Relaxed structures from a DFT study of interstitial Ti in Ga2O3 (C2/m)

They can include metastable forms and reference structures, such as a clean host or a free molecule. Learned potentials proposed many of the starting structures, and made any amorphous part.

A periodic cell (Ga32O48Ti, charge +4), relaxed in r2SCAN:
81
Lattice="7.5168 1.5199 -5.6385 -6.1282 7.5993 -0.0024 4.7396 7.5993 5.6432" pbc="T T T"
O 3.394 6.069 -5.296
Ga 5.314 3.053 -4.743
Ga 5.266 6.044 -4.588
O 7.164 3.012 -4.248
O 1.043 7.587 -4.248
Ga 8.124 4.556 -3.996
Ga 2.036 6.054 -4.009
Ga 2.037 9.105 -3.972
O 4.764 1.495 -3.701
O 4.925 4.493 -3.457
O 4.874 7.541 -3.4
O 2.542 6.083 -2.231
O 8.597 7.616 -2.248
O 2.521 9.117 -2.181
O 2.518 12.145 -2.236
O 2.721 3.035 -2.132
Ga -1.051 9.084 -1.993
Ga 5.351 4.477 -1.667
Ga -0.759 6.115 -1.662
Ga 5.461 7.518 -1.681
Ga 5.476 10.655 -1.732
O 0.314 4.624 -1.416
O 6.384 5.975 -1.36
O 6.392 12.192 -1.405
O 0.145 7.748 -1.301
O 6.332 9.093 -1.27
O 0.139 10.454 -1.3
Ga 8.295 6.069 -1.099
Ga 2.199 7.569 -1.123
Ga 2.217 10.666 -1.11
Ga 2.174 1.53 -1.001
Ga 2.205 4.585 -1.045
Ga 8.265 9.086 -1.036
O 10.213 9.107 -0.463
O 4.1 7.624 -0.354
O 4.112 10.618 -0.373
O 4.07 13.635 -0.385
O 4.055 4.6 -0.305
O -2.058 6.066 -0.315
O -1.948 9.132 -0.316
O 2.002 6.18 0.334
O 8.16 7.527 0.279
O 8.157 10.671 0.281
O 2.011 12.068 0.345
O 1.981 3.053 0.354
O -4.137 7.619 0.354
O 1.824 9.131 0.368
Ti -0.067 9.153 0.417
Ga 4.453 9.134 0.766
Ga 3.926 15.141 0.915
Ga 3.918 6.12 1.02
Ga 3.91 12.163 1.02
Ga -2.367 7.515 1.128
Ga -2.389 10.76 1.157
O -0.343 4.568 1.338
O 5.82 6.151 1.44
O -0.401 7.633 1.387
O -0.409 10.663 1.385
O 5.812 12.086 1.416
O 6.072 9.121 1.538
Ga 0.642 6.09 1.622
Ga 0.656 12.184 1.646
Ga 7.014 7.55 1.732
Ga 7.011 10.699 1.731
O 3.476 4.689 2.241
O 3.563 7.782 2.186
O -2.637 9.133 2.179
Ga 2.248 9.134 2.2
O 3.556 10.492 2.198
O 3.542 13.669 2.19
O 1.012 9.113 3.438
O 1.188 12.142 3.4
O 1.361 15.231 3.504
Ga 4.126 7.609 4.006
Ga 4.103 10.698 4.024
Ga -2.092 12.2 3.985
O -1.046 13.694 4.244
O 5.063 9.155 4.269
Ga 0.759 10.674 4.599
Ga 0.85 13.656 4.587
O 2.699 10.642 5.229

A periodic cell (Ga64O96Ti, charge +4), relaxed in r2SCAN:
161
Lattice="0 -12.1589 0 10.8679 0 5.6456 -2.7772 -6.0795 11.2817" pbc="T T T"
O -0.31 -7.606 1.332
O -0.307 -1.528 1.331
O -0.312 -4.568 1.362
Ga 0.698 -6.087 1.625
Ga 0.697 -3.049 1.626
Ga 0.646 -12.162 1.679
Ga 0.641 -9.133 1.679
O 3.545 -10.643 2.192
O 3.504 -7.53 2.249
O 3.563 -4.563 2.187
O 3.507 -1.595 2.246
O 1.178 -12.155 3.427
O 1.176 -9.14 3.426
O 1.117 -6.091 3.408
O 1.117 -3.045 3.408
Ga 4.077 -4.561 3.938
Ga 4.015 -10.643 3.987
Ga 4.05 -7.585 4
Ga 4.05 -1.539 3.997
O 5.017 -12.163 4.24
O 5.015 -9.122 4.237
O 5.059 -6.079 4.277
O 5.059 -3.044 4.278
Ga 0.81 -13.673 4.566
Ga 6.895 -12.184 4.639
Ga 0.806 -10.648 4.608
Ga 6.891 -9.103 4.638
Ga 0.809 -7.623 4.564
Ga 6.963 -6.082 4.569
Ga 0.816 -4.568 4.554
Ga 6.965 -3.043 4.569
O 2.721 -4.567 5.209
O 2.71 -13.669 5.278
O 8.824 -12.155 5.264
O 2.687 -10.646 5.296
O 8.823 -9.135 5.264
O 2.708 -7.622 5.279
O 8.837 -6.1 5.261
O 8.838 -3.03 5.261
O 0.669 -6.127 5.93
O 0.67 -3.009 5.931
O 0.636 -12.174 5.997
O 6.75 -10.646 5.993
O 0.635 -9.119 5.996
O 6.765 -7.602 5.979
O 6.791 -4.565 5.977
O 6.767 -1.53 5.979
Ga 2.573 -6.119 6.558
Ga 8.67 -4.568 6.642
Ga 2.575 -3.017 6.556
Ga 2.513 -12.164 6.704
Ga 8.627 -10.647 6.687
Ga 2.513 -9.131 6.704
Ga 8.652 -7.606 6.669
Ga 8.655 -1.528 6.667
O 4.427 -12.174 7.012
O -1.72 -10.646 7
O 10.537 -10.648 6.982
O 4.427 -9.123 7.01
O -1.684 -13.742 7.057
O -1.687 -7.55 7.056
O 4.436 -6.067 7.071
O 4.436 -3.069 7.072
O -1.43 -4.568 7.157
Ga 5.427 -13.685 7.276
Ga -0.715 -12.165 7.285
Ga 5.411 -10.649 7.298
Ga -0.716 -9.125 7.286
Ga 5.425 -7.611 7.276
Ga 5.482 -4.568 7.288
Ga -0.498 -15.143 7.357
Ga -0.497 -6.153 7.356
O 2.029 -4.567 7.613
O 8.276 -12.176 7.826
O 8.275 -9.119 7.827
O 8.271 -6.08 7.815
O 8.274 -3.054 7.815
O 2.186 -13.739 7.851
O 2.18 -10.649 7.858
O 2.186 -7.558 7.852
O -0.191 -12.169 9.049
O -0.191 -9.122 9.049
O -0.072 -15.221 9.145
O 5.886 -13.688 9.064
O 5.902 -10.65 9.069
O 5.888 -7.613 9.063
O -0.068 -6.07 9.143
O 5.897 -4.57 9.111
Ga 2.416 -4.579 9.307
Ga 8.836 -6.113 9.539
Ga 8.838 -3.021 9.539
Ga 2.619 -13.718 9.634
Ga 8.755 -12.153 9.596
Ga 2.665 -10.654 9.622
Ga 8.755 -9.142 9.597
Ga 2.619 -7.589 9.635
O 9.761 -13.658 9.91
O 3.637 -12.206 9.923
O 9.761 -10.648 9.897
O 3.637 -9.1 9.92
O 9.76 -7.636 9.908
O 3.546 -15.357 10.011
O 3.55 -5.951 10.007
O 9.721 -4.568 10.004
Ga 5.583 -15.174 10.17
Ga -0.545 -13.654 10.231
Ga 5.54 -12.156 10.219
Ga -0.561 -10.645 10.2
Ga 5.538 -9.145 10.217
Ga -0.547 -7.637 10.233
Ga 5.576 -6.127 10.166
Ga -0.594 -16.726 10.277
O 7.481 -15.234 10.911
O 7.419 -12.193 10.916
O 1.322 -10.647 10.917
O 7.417 -9.103 10.916
O 7.479 -6.064 10.912
O 1.459 -16.729 10.951
O 1.314 -13.694 10.977
O 1.313 -7.6 10.975
O -0.773 -15.23 11.639
O 5.387 -13.786 11.636
O -0.743 -12.166 11.606
O 5.38 -10.647 11.627
O -0.743 -9.127 11.607
O 5.385 -7.504 11.635
O -0.771 -6.063 11.638
Ti 3.301 -16.714 11.736
O 5.197 -4.562 11.669
Ga 7.82 -4.569 12.038
Ga 7.296 -13.663 12.287
Ga 1.146 -12.138 12.314
Ga 7.249 -10.645 12.328
Ga 1.146 -9.15 12.313
Ga 7.292 -7.63 12.283
Ga 0.983 -15.107 12.445
Ga 0.99 -6.178 12.439
O 2.985 -15.202 12.687
O 3.056 -12.168 12.659
O 3.056 -9.111 12.658
O 2.986 -6.075 12.685
Ga 4.046 -10.639 12.94
Ga 4.047 -7.601 12.95
Ga 4.051 -13.674 12.951
Ga 5.634 -16.719 13.498
O 6.93 -15.353 13.488
O 6.898 -12.199 13.467
O 6.896 -9.092 13.467
O 6.926 -5.931 13.486
O 4.542 -13.719 14.703
O 4.552 -10.642 14.7
O 4.543 -7.565 14.702
O 4.427 -16.722 14.765
Ga 7.393 -12.164 15.24
Ga 7.394 -9.133 15.239
Ga 7.45 -15.186 15.341
Ga 7.448 -6.106 15.338
O 8.418 -16.726 15.529
O 8.427 -13.677 15.497
O 8.393 -10.648 15.512
O 8.425 -7.616 15.494

A periodic cell (Ga32O48Ti, charge +4), relaxed in r2SCAN:
81
Lattice="7.5168 1.5199 -5.6385 -6.1282 7.5993 -0.0024 4.7396 7.5993 5.6432" pbc="T T T"
O 3.404 6.051 -5.303
Ga 5.246 3.048 -4.589
Ga 5.217 6.143 -4.523
O 1.072 7.707 -4.366
O 7.308 3.22 -4.348
Ga 2.006 6.155 -4.041
Ga 2.103 9.199 -3.998
Ga 8.542 4.557 -3.718
O 4.944 1.555 -3.472
O 4.93 4.577 -3.495
O 4.905 7.64 -3.439
O 2.587 3.019 -2.278
O 2.585 6.152 -2.294
O 8.618 7.61 -2.235
O 2.541 9.172 -2.217
O 2.692 12.194 -2.004
Ga 5.286 10.612 -1.761
Ga 5.43 4.552 -1.716
Ga -0.708 6.01 -1.684
Ga 5.415 7.603 -1.681
Ga -0.693 9.105 -1.704
O 6.284 12.127 -1.491
O 0.366 4.541 -1.435
O 6.401 6.079 -1.418
O 0.258 7.572 -1.403
O 6.365 9.157 -1.424
O 0.288 10.642 -1.428
Ga 2.257 1.481 -1.171
Ga 2.261 4.617 -1.235
Ga 2.152 7.618 -1.105
Ga 8.252 9.1 -1.054
Ga 8.271 6.14 -0.972
Ga 2.147 10.641 -0.968
O 4.056 4.536 -0.429
O -2.053 9.123 -0.405
O 10.202 9.221 -0.423
Ga -0.069 3.148 -0.312
O -2.038 6.009 -0.348
O 4.076 7.577 -0.345
O 4.062 10.644 -0.349
O 4.051 13.766 -0.345
O 1.898 3.029 0.25
O 2.031 6.135 0.327
O -4.139 7.589 0.256
O 8.121 7.647 0.346
O 2.014 9.109 0.34
O 8.108 10.679 0.271
O 1.984 12.187 0.396
Ga 3.98 9.11 0.841
Ga 3.872 6.008 0.932
Ga -2.21 10.629 0.936
Ga -2.27 7.604 0.986
Ga 3.897 12.243 0.996
Ga 3.888 15.218 1.067
O -0.235 4.416 1.281
O -0.356 10.653 1.333
O 5.793 12.201 1.317
O 5.72 6.082 1.385
O -0.374 7.571 1.363
O 5.795 9.131 1.356
Ga 0.582 9.104 1.521
Ga 0.673 6.06 1.613
Ga 6.761 7.594 1.623
Ga 6.763 10.67 1.617
Ga 0.639 12.171 1.683
O 3.384 4.53 2.112
O -2.747 9.155 2.109
O 3.486 10.674 2.14
O 3.543 13.7 2.198
O 3.477 7.919 2.449
O 1.168 9.186 3.344
Ti 3.053 9.583 3.409
O 1.171 12.069 3.435
O 1.122 15.148 3.384
Ga -2.256 12.107 3.889
Ga 4.21 7.426 4.175
O 4.93 9.178 4.225
O -1.053 13.492 4.175
Ga 0.566 10.695 4.644
Ga 0.856 13.62 4.553
O 2.781 10.497 5.146

A periodic cell (Ga64O96Ti, charge +4), relaxed in r2SCAN:
161
Lattice="0 -12.1589 0 10.8679 0 5.6456 -2.7772 -6.0795 11.2817" pbc="T T T"
O -0.311 -10.658 1.414
O -0.304 -7.598 1.408
O -0.338 -4.564 1.417
O -0.3 -1.496 1.405
Ga 0.632 -3.045 1.535
Ga 0.73 -12.143 1.686
Ga 0.684 -9.126 1.668
Ga 0.684 -6.082 1.694
O 3.527 -10.666 2.211
O 3.526 -7.594 2.201
O 3.486 -1.486 2.156
O 3.495 -4.219 2.487
O 1.202 -9.134 3.441
O 1.191 -2.956 3.38
Ti 3.068 -2.575 3.44
O 1.155 -12.213 3.485
O 1.181 -6.051 3.462
Ga 4.033 -10.749 3.972
Ga 4.005 -7.719 3.966
O 5.131 -12.194 4.237
Ga 4.224 -4.736 4.179
O 5.023 -9.207 4.251
O 5.104 -6.253 4.255
O 4.945 -2.981 4.265
Ga 7.047 -12.095 4.502
Ga 0.81 -10.639 4.593
Ga 6.939 -9.129 4.622
Ga 0.823 -7.613 4.592
Ga 7.003 -6.139 4.625
Ga 7.026 -3.075 4.55
Ga 0.58 -13.607 4.688
Ga 0.749 -4.605 4.65
O 2.803 -13.818 5.182
O 2.718 -4.462 5.25
O 8.836 -12.19 5.299
O 2.718 -10.733 5.325
O 8.832 -9.127 5.334
O 2.701 -7.595 5.294
O 8.835 -6.067 5.323
O 8.841 -3.023 5.307
Ga 4.696 -1.412 5.36
O 0.633 -12.187 6.04
O 6.784 -10.651 5.985
O 0.673 -9.144 6
O 6.777 -7.616 6.016
O 0.665 -6.057 6.017
O 6.735 -4.548 5.965
O 0.626 -3.007 5.951
O 6.64 -1.548 5.969
Ga 8.651 -10.631 6.715
Ga 2.548 -9.114 6.688
Ga 8.652 -7.617 6.738
Ga 2.524 -6.098 6.722
Ga 8.622 -4.571 6.709
Ga 2.497 -3.047 6.732
Ga 8.704 -1.508 6.668
Ga 2.462 -12.097 6.781
O -1.688 -13.671 7.006
O 4.518 -12.317 6.958
O -1.677 -10.618 7.05
O 4.445 -9.14 7.014
O -1.679 -7.611 7.034
O 4.441 -6.036 6.965
O -1.674 -4.571 6.999
O 4.528 -2.895 6.973
Ga -0.725 -15.2 7.308
Ga 5.455 -10.661 7.29
Ga -0.659 -9.113 7.322
Ga 5.422 -7.588 7.297
Ga -0.699 -6.088 7.317
Ga 5.448 -4.528 7.331
Ga -0.734 -12.15 7.356
Ga 5.733 -13.709 7.62
O 2.178 -13.667 7.819
O 8.185 -12.192 7.832
O 2.181 -7.606 7.85
O 2.206 -4.546 7.842
O 8.186 -3.006 7.824
O 2.19 -10.616 7.893
O 8.288 -9.134 7.889
O 8.269 -6.076 7.868
O -0.191 -15.199 9.062
O -0.199 -12.162 9.112
O 5.856 -10.678 9.082
O -0.177 -9.126 9.101
O 5.883 -7.589 9.07
O -0.192 -6.069 9.08
O 5.898 -4.518 9.099
O 6.04 -13.678 9.327
Ga 2.636 -13.69 9.615
Ga 8.677 -12.135 9.617
Ga 2.687 -7.588 9.607
Ga 8.772 -6.083 9.637
Ga 2.658 -4.551 9.631
Ga 8.657 -3.056 9.616
Ga 2.688 -10.641 9.655
Ga 8.792 -9.122 9.656
O 3.657 -15.186 9.871
O 9.651 -13.684 9.867
O 3.645 -12.185 9.905
O 9.765 -10.671 9.913
O 9.79 -7.594 9.928
O 3.654 -6.062 9.904
O 9.757 -4.525 9.867
O 3.642 -9.115 9.959
Ga -0.586 -16.709 10.225
Ga -0.594 -13.704 10.231
Ga -0.591 -10.643 10.238
Ga 5.569 -9.108 10.227
Ga -0.566 -7.582 10.213
Ga 5.566 -6.08 10.243
Ga 5.523 -15.229 10.383
Ga 5.531 -12.123 10.368
O 1.311 -16.703 10.92
O 1.296 -13.698 10.911
O 7.433 -9.123 10.939
O 1.338 -7.583 10.915
O 7.44 -6.078 10.941
O 7.424 -15.224 11
O 7.428 -12.123 10.998
O 1.34 -10.675 10.987
O -0.753 -15.202 11.637
O -0.707 -9.127 11.643
O 5.381 -7.595 11.638
O -0.732 -6.089 11.64
O 5.35 -13.666 11.725
O -0.723 -12.107 11.697
O 5.361 -10.623 11.662
O 5.366 -4.574 11.663
Ga 1.235 -9.114 12.13
Ga 1.147 -12.258 12.247
Ga 1.114 -15.219 12.343
Ga 7.271 -7.599 12.332
Ga 1.162 -6.019 12.267
Ga 7.254 -13.674 12.39
Ga 7.281 -10.628 12.362
Ga 7.273 -4.566 12.371
O 3.017 -15.187 12.653
O 2.988 -12.137 12.712
O 3.034 -9.098 12.706
O 3.033 -6.077 12.682
Ga 4.022 -16.701 12.948
Ga 4.032 -10.629 12.946
Ga 4.006 -13.672 13.006
Ga 4.062 -7.58 12.953
O 6.933 -15.203 13.522
O 6.916 -12.14 13.53
O 6.892 -9.114 13.501
O 6.918 -6.092 13.507
O 4.59 -16.674 14.689
O 4.561 -13.71 14.743
O 4.463 -10.672 14.726
O 4.558 -7.618 14.727
Ga 7.372 -15.197 15.296
Ga 7.392 -12.155 15.296
Ga 7.403 -9.113 15.253
Ga 7.417 -6.084 15.269
O 8.385 -16.715 15.572
O 8.386 -13.676 15.579
O 8.382 -10.63 15.602
O 8.399 -7.607 15.589

A periodic cell (Ga32O48Ti, charge +3, atomic moments summing to 0.9 μB), relaxed in r2SCAN:
81
Lattice="7.5168 1.5199 -5.6385 -6.1282 7.5993 -0.0024 4.7396 7.5993 5.6432" pbc="T T T"
O 3.451 6.138 -5.322
Ga 5.354 3.062 -4.703
Ga 5.278 6.115 -4.609
O 7.21 3.061 -4.305
O 1.061 7.578 -4.293
Ga 2.022 9.109 -4.091
Ga 8.206 4.578 -3.964
Ga 2.098 6.065 -4.038
O 4.831 1.567 -3.538
O 4.824 4.548 -3.511
O 4.982 7.751 -3.334
O 8.699 7.554 -2.258
O 2.523 9.183 -2.268
O 2.535 6.09 -2.249
Ti 4.481 9.621 -2.212
O 2.608 12.084 -2.212
O 2.726 3.077 -2.015
Ga -0.776 9.098 -1.774
Ga 5.324 4.514 -1.736
Ga -0.676 6.083 -1.695
Ga 5.658 7.447 -1.579
O 0.211 10.616 -1.479
O 0.325 4.568 -1.423
O 6.512 5.905 -1.442
O 0.284 7.63 -1.44
O 6.425 9.162 -1.406
O 6.54 12.142 -1.43
Ga 8.426 9.091 -1.169
Ga 8.419 6.03 -1.082
Ga 2.177 7.597 -1.074
Ga 2.192 1.522 -0.971
Ga 2.196 4.624 -0.983
Ga 2.027 10.688 -1.005
O 4.145 7.742 -0.481
O -2.015 6.079 -0.378
O -2.02 9.122 -0.391
O 10.249 9.135 -0.407
O 4.178 10.576 -0.388
O 4.139 13.617 -0.356
O 4.099 4.644 -0.347
Ga 6.085 10.734 -0.33
O 2.062 6.138 0.332
O -4.084 7.594 0.333
O 8.176 7.588 0.269
O 2.031 9.155 0.288
O 8.076 10.642 0.261
O 2.05 12.141 0.336
O 2.031 3.073 0.384
Ga -2.092 7.599 0.846
Ga -2.183 10.697 0.998
Ga 3.908 15.207 0.985
Ga 3.948 6.094 1.052
Ga 3.899 9.147 1.059
Ga 3.875 12.192 1.096
O 5.858 6.181 1.284
O -0.256 7.612 1.334
O 5.961 9.3 1.295
O -0.282 10.685 1.311
O 5.938 12.022 1.28
O -0.339 4.569 1.366
Ga 0.7 6.076 1.613
Ga 6.881 7.679 1.629
Ga 0.688 9.158 1.626
Ga 0.669 12.231 1.605
Ga 7.183 10.65 1.913
O -2.531 9.132 2.07
O 3.593 4.578 2.19
O 3.619 7.631 2.154
O 3.575 10.66 2.187
O 3.574 13.707 2.183
O 1.253 9.123 3.375
O 1.235 12.238 3.353
O 1.18 15.257 3.41
Ga 4.093 7.59 3.934
Ga 4.075 10.644 3.959
Ga -2.05 12.089 3.951
O 5.067 9.128 4.221
O -1.086 13.654 4.226
Ga 0.922 10.717 4.446
Ga 0.811 13.712 4.539
O 2.711 10.649 5.246

A periodic cell (Ga32O48Ti, charge +4), relaxed in r2SCAN:
81
Lattice="7.5168 1.5199 -5.6385 -6.1282 7.5993 -0.0024 4.7396 7.5993 5.6432" pbc="T T T"
O 3.36 6.078 -5.308
Ga 5.235 3.03 -4.769
Ga 5.247 6.035 -4.61
O 1.051 7.704 -4.153
O 7.155 2.928 -4.139
Ga 2.28 9.132 -4.129
Ga 8.11 4.545 -3.979
Ga 2.021 6.096 -3.989
O 4.877 1.505 -3.607
O 4.921 4.481 -3.49
O 4.832 7.556 -3.429
Ga 0.244 9.123 -2.605
O 8.572 7.605 -2.263
O 2.618 3.097 -2.179
O 2.541 6.09 -2.223
O 2.298 9.125 -2.239
O 2.53 12.144 -2.227
Ga 5.274 4.44 -1.694
Ga -0.795 6.175 -1.693
Ga 5.446 7.494 -1.708
Ga 5.462 10.641 -1.746
O 0.257 4.653 -1.436
O 6.345 5.941 -1.385
O 6.364 12.185 -1.421
O 0.231 7.731 -1.317
O 6.322 9.071 -1.336
O 0.226 10.515 -1.314
Ga 2.298 1.531 -1.149
Ga 8.26 6.07 -1.115
Ga 8.238 9.09 -1.079
Ga 2.142 4.579 -1.046
Ga 2.223 7.535 -1.046
Ga 2.239 10.713 -1.027
O 10.19 9.117 -0.489
O 4.085 7.63 -0.379
O 4.101 10.608 -0.382
O 4.045 13.669 -0.381
O 4.014 4.569 -0.326
O -2.061 6.044 -0.347
O -2.001 9.153 -0.294
O -4.031 7.605 0.223
Ti -0.237 9.16 0.196
O 1.932 3.044 0.349
O 8.12 7.555 0.255
O 1.817 9.142 0.304
O 8.108 10.653 0.276
O 2 6.143 0.354
O 2.005 12.114 0.372
Ga 4.378 9.127 0.788
Ga 3.859 15.184 0.891
Ga 3.895 6.074 1.01
Ga 3.889 12.2 1.035
Ga -2.294 7.51 1.086
Ga -2.433 10.704 1.137
O -0.369 4.552 1.345
O -0.369 7.643 1.303
O -0.426 10.626 1.318
O 5.775 6.12 1.406
O 5.781 12.144 1.386
O 6.028 9.128 1.489
Ga 0.615 6.085 1.61
Ga 0.599 12.147 1.628
Ga 6.941 7.539 1.674
Ga 6.936 10.721 1.694
Ga 2.146 9.145 2.132
O 3.468 4.646 2.228
O 3.517 7.787 2.164
O -2.728 9.077 2.196
O 3.515 10.494 2.188
O 3.552 13.719 2.164
O 0.984 9.119 3.44
O 1.152 12.115 3.377
O 1.259 15.166 3.426
Ga 4.118 7.633 3.977
Ga 4.1 10.683 4.014
Ga -2.127 12.192 3.977
O 5.088 9.153 4.296
O -1.093 13.691 4.275
Ga 0.834 13.637 4.523
Ga 0.729 10.663 4.592
O 2.684 10.621 5.228

A periodic cell (Ga32O48Ti, charge +4), relaxed in HSE06:
81
Lattice="7.5168 1.5199 -5.6385 -6.1282 7.5993 -0.0024 4.7396 7.5993 5.6432" pbc="T T T"
O 3.488 6.084 -5.404
Ga 5.256 2.996 -4.615
Ga 5.22 5.987 -4.552
O 7.158 3.037 -4.295
Ga 2.271 6.091 -4.133
O 1.04 7.492 -4.143
Ga 8.13 4.575 -4.032
Ga 1.981 9.109 -3.978
O 4.944 1.445 -3.486
O 4.856 4.513 -3.432
O 4.808 7.558 -3.44
Ga 0.251 6.085 -2.596
O 2.425 12.167 -2.267
O 2.516 3.054 -2.216
O 2.287 6.086 -2.243
O 8.521 7.6 -2.191
O 2.504 9.106 -2.217
Ga 5.449 4.463 -1.71
Ga 5.463 7.599 -1.744
Ga -0.844 9.006 -1.694
Ga 5.398 10.67 -1.66
O 6.36 9.139 -1.418
O 0.212 10.512 -1.385
O 6.416 12.174 -1.369
O 0.224 4.696 -1.318
O 6.326 6.036 -1.341
O 0.217 7.47 -1.312
Ga 8.242 6.051 -1.077
Ga 2.127 10.637 -1.116
Ga 2.139 1.536 -1.047
Ga 2.217 4.499 -1.043
Ga 2.232 7.672 -1.022
Ga 8.243 9.145 -1.047
O 4.064 13.679 -0.493
O 4.084 4.595 -0.383
O 4.097 7.562 -0.384
O 10.203 9.099 -0.409
O 4.047 10.63 -0.386
O -1.995 6.112 -0.285
O -2.118 9.131 -0.339
Ti -0.244 6.119 0.197
O 1.8 6.103 0.315
O 8.114 7.617 0.288
O 8.103 10.634 0.344
O 1.996 12.115 0.263
O 2.003 3.108 0.358
O -4.19 7.606 0.359
O 2.01 9.07 0.378
Ga 4.373 6.087 0.785
Ga 3.866 12.144 0.887
Ga 3.853 15.194 0.875
Ga 3.892 9.164 1.04
Ga -2.231 10.628 1.006
Ga -2.433 7.661 1.141
O -0.374 4.607 1.28
O -0.424 7.58 1.296
O 5.786 9.103 1.387
O -0.349 10.672 1.395
O 6.024 6.084 1.468
O 5.803 12.258 1.483
Ga 0.596 9.098 1.625
Ga 6.926 7.674 1.692
Ga 6.762 10.653 1.657
Ga 0.804 12.097 1.669
O 3.521 13.664 2.023
Ga 2.151 6.106 2.132
O 3.517 4.755 2.167
O 3.517 7.448 2.196
O -2.636 9.201 2.225
O 3.573 10.681 2.166
O 1.126 9.074 3.376
O 1.23 12.128 3.425
O 1.202 15.25 3.461
Ga 4.102 7.641 4.019
Ga 3.952 10.73 3.953
Ga -2.013 12.193 3.976
O 4.993 9.206 4.213
O -1.049 13.71 4.292
Ga 0.828 10.595 4.519
Ga 0.902 13.688 4.494
O 2.671 10.606 5.282

A periodic cell (Ga32O48Ti, charge +3, net moment 1 μB), relaxed in HSE06:
81
Lattice="7.5168 1.5199 -5.6385 -6.1282 7.5993 -0.0024 4.7396 7.5993 5.6432" pbc="T T T"
O 3.392 6.062 -5.283
Ga 5.308 3.057 -4.708
Ga 5.281 6.048 -4.586
O 7.181 3.017 -4.258
O 1.055 7.594 -4.265
Ga 8.144 4.552 -3.987
Ga 2.032 6.062 -4.004
Ga 2.047 9.107 -3.978
O 4.815 1.5 -3.653
O 4.958 4.506 -3.441
O 4.887 7.539 -3.409
O 2.635 3.042 -2.155
O 2.503 6.091 -2.226
O 8.604 7.608 -2.23
O 2.523 9.115 -2.195
O 2.505 12.139 -2.22
Ga -0.991 9.106 -1.946
Ga 5.38 4.495 -1.658
Ga -0.745 6.116 -1.653
Ga 5.475 7.532 -1.694
Ga 5.493 10.655 -1.743
O 0.296 4.613 -1.401
O 6.396 5.997 -1.358
O 6.39 12.193 -1.392
O 0.175 7.731 -1.318
O 6.358 9.097 -1.315
O 0.177 10.486 -1.314
Ga 2.193 4.584 -1.051
Ga 8.301 6.069 -1.084
Ga 2.207 7.581 -1.112
Ga 2.226 10.654 -1.098
Ga 2.184 1.527 -1.001
Ga 8.276 9.085 -1.025
O 4.121 7.609 -0.367
O -2.006 9.126 -0.352
O 10.213 9.114 -0.438
O 4.133 10.634 -0.382
O 4.07 13.652 -0.381
O 4.046 4.608 -0.347
O -2.071 6.05 -0.345
O 2.012 6.167 0.346
O 8.158 7.543 0.309
O 8.152 10.668 0.32
O 1.991 3.058 0.365
O -4.129 7.604 0.361
Ti -0.024 9.134 0.397
O 1.982 9.132 0.358
O 2.024 12.092 0.364
Ga 4.36 9.132 0.751
Ga 3.926 15.152 0.942
Ga 3.91 6.096 1.008
Ga 3.903 12.179 1.023
Ga -2.334 7.521 1.112
Ga -2.349 10.738 1.126
O -0.424 10.713 1.343
O -0.328 4.557 1.353
O 5.806 6.137 1.422
O -0.408 7.564 1.356
O 5.798 12.107 1.413
O 6.01 9.12 1.468
Ga 0.646 6.086 1.635
Ga 0.64 12.172 1.649
Ga 6.948 7.557 1.712
Ga 6.944 10.687 1.713
O 3.484 4.666 2.227
O 3.538 7.773 2.209
O -2.616 9.129 2.177
Ga 2.215 9.135 2.194
O 3.536 10.498 2.222
O 3.571 13.678 2.199
O 1.159 12.143 3.407
O 1.04 9.12 3.482
O 1.261 15.215 3.481
Ga 4.112 7.609 4.016
Ga 4.097 10.684 4.035
Ga -2.101 12.19 3.97
O -1.072 13.687 4.241
O 5.057 9.147 4.273
Ga 0.757 10.68 4.615
Ga 0.833 13.657 4.58
O 2.698 10.64 5.248

A periodic cell (Ga32O48Ti, charge +2), relaxed in HSE06:
81
Lattice="7.5168 1.5199 -5.6385 -6.1282 7.5993 -0.0024 4.7396 7.5993 5.6432" pbc="T T T"
O 3.388 6.088 -5.265
Ga 5.279 3.066 -4.627
Ga 5.315 6.072 -4.569
O 7.173 3.038 -4.274
O 1.055 7.572 -4.288
Ga 2.025 9.108 -4.096
Ga 8.138 4.574 -4.006
Ga 2.011 6.04 -4.018
O 4.866 1.497 -3.559
O 5.003 4.541 -3.39
O 4.948 7.575 -3.429
O 2.617 9.101 -2.381
O 2.504 6.05 -2.254
O 8.627 7.618 -2.201
O 2.52 12.154 -2.246
O 2.559 3.032 -2.149
Ga -0.903 9.093 -1.849
Ga 5.516 7.549 -1.703
Ga 5.511 10.653 -1.73
Ga 5.42 4.496 -1.615
Ga -0.722 6.111 -1.643
O 0.269 4.579 -1.406
O 6.402 12.2 -1.385
O 6.425 6.009 -1.345
O 0.242 7.696 -1.315
O 6.411 9.108 -1.349
O 0.248 10.496 -1.286
Ga 2.273 7.593 -1.231
Ga 2.302 10.608 -1.228
Ga 8.318 6.06 -1.07
Ga 2.159 1.517 -1.03
Ga 2.17 4.573 -1.043
Ga 8.295 9.07 -0.939
O 4.041 4.585 -0.361
O -2.074 6.072 -0.364
O 4.154 7.562 -0.407
O 4.147 10.645 -0.405
O 4.061 13.652 -0.376
O -2.026 3.094 -0.304
O -2.006 9.122 -0.339
O 10.228 9.07 -0.349
O 2.14 9.095 0.032
O 2.02 6.131 0.325
O -4.119 7.607 0.301
O 8.143 7.552 0.349
O 1.982 3.038 0.358
O 2.017 12.108 0.362
Ti 0.229 9.162 0.515
O 8.132 10.679 0.471
Ga 4.171 9.104 0.765
Ga 3.884 6.083 0.997
Ga 3.86 12.167 1.029
Ga 3.918 15.158 0.988
Ga -2.305 7.562 1.066
Ga -2.346 10.704 1.092
O -0.371 7.6 1.335
O -0.441 10.716 1.322
O -0.295 4.605 1.369
O 5.777 6.105 1.417
O 5.891 9.102 1.415
O 5.749 12.107 1.406
Ga 0.699 6.124 1.656
Ga 6.862 7.565 1.686
Ga 6.827 10.651 1.741
Ga 0.65 12.158 1.661
O 3.483 4.635 2.217
O 3.419 7.788 2.175
O -2.593 9.128 2.185
Ga 1.952 9.216 2.198
O 3.451 10.495 2.214
O 3.571 13.676 2.215
O 1.137 12.136 3.427
O 1.204 15.217 3.44
O 1.227 9.13 3.81
Ga 4.015 7.614 3.97
Ga 4.028 10.66 4.027
Ga -2.112 12.189 3.966
O -1.11 13.708 4.214
O 5.004 9.129 4.252
Ga 0.817 13.675 4.552
Ga 0.752 10.698 4.716
